Relaxed structures: Sn2AsI

A uniaxial stress strained Sn2AsI along [001]. Positive strain is tensile. Indices refer to the conventional cell of the ordered crystal (Pmc21). The atoms and the rest of the lattice relaxed, so that the only stress is the imposed one.

Sn2AsI (Pmc21), -0.8% uniaxial strain along [001], relaxed in rev-vdW-DF2 (VASP):
{"group": "Pmc2_1", "cell": {"a": 4.228, "b": 4.96, "c": 12.031}, "sites": [["As", "2b", 0.5, 0.2835, 0.3511], ["I", "2a", 0, 0.2792, 0.6284], ["Sn", "2a", 0, 0.072, 0.8885], ["Sn", "2b", 0.5, 0.2357, 0.1319]]}

Sn2AsI (Pmc21), -1.6% uniaxial strain along [001], relaxed in rev-vdW-DF2 (VASP):
{"group": "Pmc2_1", "cell": {"a": 4.229, "b": 4.975, "c": 11.934}, "sites": [["As", "2b", 0.5, 0.2821, 0.3512], ["I", "2a", 0, 0.2814, 0.6293], ["Sn", "2a", 0, 0.0715, 0.8894], ["Sn", "2b", 0.5, 0.2344, 0.1301]]}

Sn2AsI (Pmc21), -2.4% uniaxial strain along [001], relaxed in rev-vdW-DF2 (VASP):
{"group": "Pmc2_1", "cell": {"a": 4.233, "b": 4.989, "c": 11.837}, "sites": [["As", "2b", 0.5, 0.2812, 0.3514], ["I", "2a", 0, 0.2834, 0.6301], ["Sn", "2a", 0, 0.0706, 0.8901], ["Sn", "2b", 0.5, 0.2336, 0.1284]]}

Sn2AsI (Pmc21), -2.4% uniaxial strain along [001], other dimensions held, relaxed in rev-vdW-DF2 (VASP):
{"group": "Pmc2_1", "cell": {"a": 4.227, "b": 4.946, "c": 11.837}, "sites": [["As", "2b", 0.5, 0.2823, 0.3517], ["I", "2a", 0, 0.283, 0.6297], ["Sn", "2a", 0, 0.0736, 0.89], ["Sn", "2b", 0.5, 0.2331, 0.1287]]}
